Relaxed structures: NbAg

The crystal structure of NbAg was changed from Cmmm to CuPt type or CsCl type. The composition was held, and the atoms and the lattice relaxed within each structure's symmetry.

NbAg (R-3m), unstable to distortion according to a learned potential, relaxed in PBEsol (ABINIT):
{"group": "R-3m", "cell": {"a": 2.81, "c": 14.984}, "sites": [["Ag", "3b", 0, 0, 0.5], ["Nb", "3a", 0, 0, 0]]}

NbAg (Pm-3m), unstable to distortion according to a learned potential, relaxed in PBEsol (ABINIT):
{"group": "Pm-3m", "cell": {"a": 3.265}, "sites": [["Ag", "1b", 0.5, 0.5, 0.5], ["Nb", "1a", 0, 0, 0]]}
